Monoclinic K2CdPbO4 from first principles

The starting structure is a calculated one from the Alexandria database (agm004763683).

Structure relaxed by HSE06 in the program VASP. Also run on that structure: MVS (VASP). Relaxed separately: r2SCAN (VASP) and the machine-learned potential SevenNet-0.

Computing times, on virtual CPUs of a shared Intel Xeon server
Method | k-points | One run
HSE06 (VASP) | 3×5×3 | 6.4 min on 12 CPUs
r2SCAN (VASP) | 5×7×4 | 3.6 min on 1 CPU
MVS (VASP) | 5×7×4 | 3.1 min on 1 CPU
mBJ (VASP) | 5×7×4 | 3.5 min on 1 CPU
MN15 (VASP) | 3×4×2 | 2.8 min on 8 CPUs
SevenNet-0 | n/a | under 1 s on 1 CPU
One run is the wall time to compute the 8-atom cell from scratch, at fixed geometry with those k-points, plus any analysis of its bands, orbitals and charges, which differs between methods. Semilocal runs correct the energies, forces and stresses of HSE06 (VASP) for a coarse k-mesh, and a single run's time leaves them out.

Spin-orbit coupling is left out of the properties listed below, though the crystal holds Pb. MVS is the meta-GGA “made very simple”, a forerunner of SCAN. The HSE06 k-mesh is coarse, which can put its gap about 0.05 eV off.

The crystal is monoclinic (P2/m). Its primitive cell in extended XYZ format, in Å:
8
Lattice="5.9007 0 0.0058 0 3.4247 0 -1.955 0 6.1259" pbc="T T T"
O -0.071 0 4.253
O 4.017 0 1.879
O 0.828 1.712 1.926
O 3.118 1.712 4.206
K 0 0 0
K 2.95 1.712 0.003
Cd 1.973 0 3.066
Pb -0.978 1.712 3.063

K has 6 O at 2.66 to 2.86 Å; Cd has 6 O at 2.35 to 2.36 Å; Pb has 6 O at 2.13 to 2.27 Å.

At 0 K, SevenNet-0 finds no imaginary vibration in a supercell of 16 atoms.

Band gap (eV): HSE06 gives 2.23, r2SCAN gives 1.17, MVS gives 1.67
Formation energy (eV/atom): HSE06 gives −1.204, r2SCAN gives −1.413, SevenNet-0 gives −1.254
Volume per atom (Å³): HSE06 gives 15.48, r2SCAN gives 15.50, SevenNet-0 gives 16.15
Bulk modulus (GPa): SevenNet-0 gives 69
Harmonic-mean electron mass (m_e): r2SCAN gives 0.367
Harmonic-mean hole mass (m_e): r2SCAN gives 1.45

In HSE06 the gap is indirect; the conduction edge is mainly O p and Pb s. MN15 typically makes a semiconductor's gap 1.1 eV too wide. The hybrid MN15 in the program VASP disagrees on the band gap, giving 3.85 eV.